Crystal record: POBr3 (Pmn21)

This crystal was modelled from POCl3 (Pmn21) by replacing Cl by Br.

How was it computed?
HSE06+D3: hybrid DFT (VASP), gave the structure
r2SCAN+D3(BJ): meta-GGA DFT (VASP), relaxed for itself
MACE-MPA-0+D3(BJ): machine-learned potential, relaxed for itself

Computing times, on virtual CPUs of a shared Intel Xeon server
Method | k-points | One run
HSE06+D3 (VASP) | 2×3×3 | 4.1 min on 12 CPUs
r2SCAN+D3(BJ) (VASP) | 3×4×5 | 6.6 min on 1 CPU
MVS (VASP) | 3×4×5 | 6.8 min on 1 CPU
r2SCAN+D4 (VASP) | 3×4×5 | 11 min on 1 CPU
DD-PBE0 (VASP) | 2×2×3 | 5 min on 6 CPUs
HSE06+BSE (VASP) | 2×4×4 | 47 min on 16 CPUs
MACE-MPA-0+D3(BJ) | n/a | under 1 s on 1 CPU
One run is the wall time to compute the 10-atom cell from scratch, at fixed geometry with those k-points, plus any analysis of its bands, orbitals and charges, which differs between methods. One run of DD-PBE0 (VASP) leaves out the run for its permittivity. Semilocal runs correct the energies, forces and stresses of HSE06+D3 (VASP) for a coarse k-mesh, and a single run's time leaves them out. The time of a method with +BSE in its name includes its semilocal bands and screening, but not the run whose gap it borrows.

The formation energy's elemental references include the Br2 molecule and orthorhombic P. HSE06+D3 (VASP): In tests on layered crystals, this functional mostly had a layer's own lattice within 1%, but put the layers 2 to 3% too far apart. The HSE06+D3 k-mesh is coarse, which can put its gap about 0.05 eV off.

What does the calculation predict?
Property | Method and value
Band gap (eV) | HSE06+D3 gives 4.82, r2SCAN+D3(BJ) gives 3.76
Formation energy (eV/atom) | r2SCAN+D3(BJ) gives −1.009, MACE-MPA-0+D3(BJ) gives −1.063
Volume per atom (Å³) | HSE06+D3 gives 34.86, r2SCAN+D3(BJ) gives 32.05, MACE-MPA-0+D3(BJ) gives 32.08
Harmonic-mean electron mass (m_e) | HSE06+D3 gives 1.227, r2SCAN+D3(BJ) gives 1.422

In HSE06+D3 the gap is direct; the valence edge is mainly Br p; the conduction edge is mainly Br p and P s. The hybrid DD-PBE0 in the program VASP disagrees on the band gap, giving 6.75 eV. Excitons were added by the Bethe-Salpeter equation (HSE06+BSE, in VASP), on r2SCAN bands moved rigidly to the gap of HSE06+D3. In tests, such excitons' binding energies lay 10 to 90% above those of published calculations. The ions are held still. In a polar crystal their screening weakens the real binding, at times severalfold if it is well under 1 eV. HSE06's gap is often 1 to 3 eV too narrow in a wide-gap crystal, and about 1 eV in a thin film, which puts the excitons too low by as much, and an index up to 15% too high. In HSE06+BSE, the lowest direct exciton's binding energy is 2.55 eV and the lowest bright exciton's energy is 3.27 eV. The binding energy counts from the smallest direct gap, and that exciton is dark or weak.

What is known of its stability?
At 0 K, MACE-MPA-0+D3(BJ) finds a vibration that is very soft or unstable.

Where are the atoms?
The crystal is orthorhombic, Pmn21 (No. 31), with a = 10.566 Å, b = 6.026 Å, c = 5.475 Å. Its sites are O 2a (0, 0.044, 0.204); P 2a (0, 0.209, 0.009); Br 2a (0, 0.550, 0.133), 4b (0.1630, 0.184, 0.770). P has 3 Br at 2.16 to 2.17 and 1 O at 1.46 Å.